Relaxed structures: BaF2

The crystal structure of BaF2 was changed from fluorite to P-62m, C2/m or P63/mmc. The composition was held, and the atoms and the lattice relaxed within each structure's symmetry.

BaF2 (Fm-3m), started as fluorite, relaxed in r2SCAN (our DFT code):
{"group": "Fm-3m", "cell": {"a": 6.195}, "sites": [["Ba", "4a", 0, 0, 0], ["F", "8c", 0.25, 0.25, 0.25]]}

BaF2 (Fm-3m), started as fluorite, relaxed in BLYP (VASP):
{"group": "Fm-3m", "cell": {"a": 6.31}, "sites": [["Ba", "4a", 0, 0, 0], ["F", "8c", 0.25, 0.25, 0.25]]}

BaF2 (P-62m), relaxed in r2SCAN (our DFT code):
{"group": "P-62m", "cell": {"a": 6.813, "c": 3.975}, "sites": [["Ba", "1a", 0, 0, 0], ["Ba", "2d", "1/3", "2/3", 0.5], ["F", "3f", 0, 0.5855, 0], ["F", "3g", 0, 0.2566, 0.5]]}

BaF2 (P-62m), relaxed in BLYP (VASP):
{"group": "P-62m", "cell": {"a": 6.955, "c": 4.06}, "sites": [["Ba", "1a", 0, 0, 0], ["Ba", "2d", "1/3", "2/3", 0.5], ["F", "3f", 0, 0.5874, 0], ["F", "3g", 0, 0.2581, 0.5]]}

BaF2 (P-62m), relaxed in optB88-vdW (SIESTA):
{"group": "P-62m", "cell": {"a": 6.831, "c": 3.989}, "sites": [["Ba", "1a", 0, 0, 0], ["Ba", "2d", "1/3", "2/3", 0.5], ["F", "3f", 0, 0.5837, 0], ["F", "3g", 0, 0.2559, 0.5]]}

BaF2 (P63/mmc), unstable to distortion according to a learned potential, relaxed in r2SCAN (our DFT code):
{"group": "P6_3/mmc", "cell": {"a": 4.403, "c": 6.009}, "sites": [["Ba", "2c", "1/3", "2/3", 0.25], ["F", "2a", 0, 0, 0], ["F", "2d", "1/3", "2/3", 0.75]]}

BaF2 (P63/mmc), unstable to distortion according to a learned potential, relaxed in PBEsol (our DFT code):
{"group": "P6_3/mmc", "cell": {"a": 4.358, "c": 5.995}, "sites": [["Ba", "2c", "1/3", "2/3", 0.25], ["F", "2a", 0, 0, 0], ["F", "2d", "1/3", "2/3", 0.75]]}

BaF2 (P63/mmc), unstable to distortion according to a learned potential, relaxed in BLYP (VASP):
{"group": "P6_3/mmc", "cell": {"a": 4.452, "c": 6.423}, "sites": [["Ba", "2c", "1/3", "2/3", 0.25], ["F", "2a", 0, 0, 0], ["F", "2d", "1/3", "2/3", 0.75]]}

BaF2 (P63/mmc), unstable to distortion according to a learned potential, relaxed in optB88-vdW (SIESTA):
{"group": "P6_3/mmc", "cell": {"a": 4.432, "c": 5.998}, "sites": [["Ba", "2c", "1/3", "2/3", 0.25], ["F", "2a", 0, 0, 0], ["F", "2d", "1/3", "2/3", 0.75]]}
